Relaxed structures: Al5BN3P3

Hydrostatic pressure was applied to Al5BN3P3. The atoms and the lattice relaxed at each pressure.

Al5BN3P3 (Cm), unstable to distortion according to a learned potential, relaxed in r2SCAN (VASP):
{"group": "Cm", "cell": {"a": 12.44, "b": 3.397, "c": 8.235, "beta": 106.27}, "sites": [["Al", "2a", 0.0631, 0, 0.6442], ["Al", "2a", 0.0988, 0, 0.163], ["Al", "2a", 0.2028, 0.5, 0.9221], ["Al", "2a", 0.285, 0.5, 0.6144], ["Al", "2a", 0.3825, 0, 0.2775], ["B", "2a", 0.4653, 0, 0.8894], ["N", "2a", 0.0808, 0.5, 0.0248], ["N", "2a", 0.147, 0.5, 0.6918], ["N", "2a", 0.4454, 0.5, 0.764], ["P", "2a", 0.2531, 0, 0.417], ["P", "2a", 0.3301, 0, 0.9871], ["P", "2a", 0.498, 0.5, 0.3526]]}

Al5BN3P3 (Cm), unstable to distortion according to a learned potential, relaxed in LDA (CP2K):
{"group": "Cm", "cell": {"a": 12.351, "b": 3.344, "c": 8.178, "beta": 106.34}, "sites": [["Al", "2a", 0.0631, 0, 0.6442], ["Al", "2a", 0.0983, 0, 0.1612], ["Al", "2a", 0.2033, 0.5, 0.9227], ["Al", "2a", 0.2855, 0.5, 0.6175], ["Al", "2a", 0.3808, 0, 0.2769], ["B", "2a", 0.4654, 0, 0.8865], ["N", "2a", 0.0809, 0.5, 0.0239], ["N", "2a", 0.1469, 0.5, 0.6922], ["N", "2a", 0.4463, 0.5, 0.7666], ["P", "2a", 0.2517, 0, 0.4178], ["P", "2a", 0.3315, 0, 0.9862], ["P", "2a", 0.4983, 0.5, 0.3523]]}

Al5BN3P3 (Cm), at 3 GPa, relaxed in PBEsol (Quantum ESPRESSO):
{"group": "Cm", "cell": {"a": 12.386, "b": 3.33, "c": 8.186, "beta": 106.51}, "sites": [["Al", "2a", 0.0631, 0, 0.6437], ["Al", "2a", 0.0976, 0, 0.1603], ["Al", "2a", 0.2038, 0.5, 0.9244], ["Al", "2a", 0.2865, 0.5, 0.6218], ["Al", "2a", 0.3779, 0, 0.2752], ["B", "2a", 0.4667, 0, 0.8847], ["N", "2a", 0.0812, 0.5, 0.0242], ["N", "2a", 0.1465, 0.5, 0.692], ["N", "2a", 0.4475, 0.5, 0.7676], ["P", "2a", 0.2501, 0, 0.4188], ["P", "2a", 0.3332, 0, 0.9837], ["P", "2a", 0.4978, 0.5, 0.3517]]}

Al5BN3P3 (Cm), at 3 GPa, relaxed in LDA (CP2K):
{"group": "Cm", "cell": {"a": 12.277, "b": 3.308, "c": 8.126, "beta": 106.46}, "sites": [["Al", "2a", 0.0627, 0, 0.6438], ["Al", "2a", 0.0983, 0, 0.1608], ["Al", "2a", 0.2035, 0.5, 0.9234], ["Al", "2a", 0.2858, 0.5, 0.6198], ["Al", "2a", 0.3794, 0, 0.2762], ["B", "2a", 0.4657, 0, 0.885], ["N", "2a", 0.0815, 0.5, 0.0243], ["N", "2a", 0.1465, 0.5, 0.6922], ["N", "2a", 0.4467, 0.5, 0.7671], ["P", "2a", 0.251, 0, 0.4183], ["P", "2a", 0.3324, 0, 0.9853], ["P", "2a", 0.4984, 0.5, 0.352]]}

Al5BN3P3 (Cm), at 6 GPa, relaxed in PBEsol (Quantum ESPRESSO):
{"group": "Cm", "cell": {"a": 12.334, "b": 3.292, "c": 8.134, "beta": 106.69}, "sites": [["Al", "2a", 0.0626, 0, 0.643], ["Al", "2a", 0.0976, 0, 0.1603], ["Al", "2a", 0.2042, 0.5, 0.9253], ["Al", "2a", 0.287, 0.5, 0.6255], ["Al", "2a", 0.3756, 0, 0.2735], ["B", "2a", 0.4675, 0, 0.883], ["N", "2a", 0.0821, 0.5, 0.0249], ["N", "2a", 0.146, 0.5, 0.692], ["N", "2a", 0.4482, 0.5, 0.7682], ["P", "2a", 0.2494, 0, 0.4198], ["P", "2a", 0.3344, 0, 0.9817], ["P", "2a", 0.4973, 0.5, 0.3508]]}

Al5BN3P3 (Cm), at 6 GPa, relaxed in LDA (CP2K):
{"group": "Cm", "cell": {"a": 12.216, "b": 3.272, "c": 8.079, "beta": 106.59}, "sites": [["Al", "2a", 0.0623, 0, 0.6432], ["Al", "2a", 0.0984, 0, 0.1605], ["Al", "2a", 0.2038, 0.5, 0.9241], ["Al", "2a", 0.2861, 0.5, 0.6224], ["Al", "2a", 0.3778, 0, 0.2752], ["B", "2a", 0.4662, 0, 0.8836], ["N", "2a", 0.0822, 0.5, 0.0247], ["N", "2a", 0.1461, 0.5, 0.6921], ["N", "2a", 0.4472, 0.5, 0.7675], ["P", "2a", 0.2503, 0, 0.419], ["P", "2a", 0.3334, 0, 0.9842], ["P", "2a", 0.4983, 0.5, 0.3514]]}

Al5BN3P3 (Cm), at 12 GPa, relaxed in PBEsol (Quantum ESPRESSO):
{"group": "Cm", "cell": {"a": 13.636, "b": 2.79, "c": 8.076, "beta": 110.99}, "sites": [["Al", "2a", 0.1646, 0.5, 0.7742], ["Al", "2a", 0.2108, 0, 0.3148], ["Al", "2a", 0.2971, 0, 0.0357], ["Al", "2a", 0.4039, 0.5, 0.8248], ["Al", "2a", 0.4397, 0.5, 0.3578], ["B", "2a", 0.0211, 0.5, 0.1424], ["N", "2a", 0.0433, 0, 0.2517], ["N", "2a", 0.3474, 0, 0.2822], ["N", "2a", 0.4199, 0, 0.9806], ["P", "2a", 0.0132, 0, 0.6623], ["P", "2a", 0.1385, 0.5, 0.0521], ["P", "2a", 0.2485, 0.5, 0.5734]]}

Al5BN3P3 (Cm), at 12 GPa, relaxed in r2SCAN (VASP):
{"group": "Cm", "cell": {"a": 13.677, "b": 2.811, "c": 8.044, "beta": 110.86}, "sites": [["Al", "2a", 0.1638, 0.5, 0.7768], ["Al", "2a", 0.2115, 0, 0.3167], ["Al", "2a", 0.2981, 0, 0.0354], ["Al", "2a", 0.4038, 0.5, 0.8235], ["Al", "2a", 0.4389, 0.5, 0.3565], ["B", "2a", 0.0207, 0.5, 0.1402], ["N", "2a", 0.0419, 0, 0.2508], ["N", "2a", 0.3481, 0, 0.282], ["N", "2a", 0.4193, 0, 0.9771], ["P", "2a", 0.0138, 0, 0.6617], ["P", "2a", 0.1402, 0.5, 0.0567], ["P", "2a", 0.2478, 0.5, 0.5746]]}

Al5BN3P3 (Cm), at 12 GPa, relaxed in LDA (CP2K):
{"group": "Cm", "cell": {"a": 13.58, "b": 2.772, "c": 7.99, "beta": 111.05}, "sites": [["Al", "2a", 0.1646, 0.5, 0.7768], ["Al", "2a", 0.2115, 0, 0.3157], ["Al", "2a", 0.2981, 0, 0.0351], ["Al", "2a", 0.4043, 0.5, 0.8238], ["Al", "2a", 0.4391, 0.5, 0.3565], ["B", "2a", 0.0208, 0.5, 0.1417], ["N", "2a", 0.0423, 0, 0.2514], ["N", "2a", 0.3476, 0, 0.2818], ["N", "2a", 0.4194, 0, 0.9781], ["P", "2a", 0.0138, 0, 0.662], ["P", "2a", 0.1384, 0.5, 0.0544], ["P", "2a", 0.2482, 0.5, 0.5747]]}
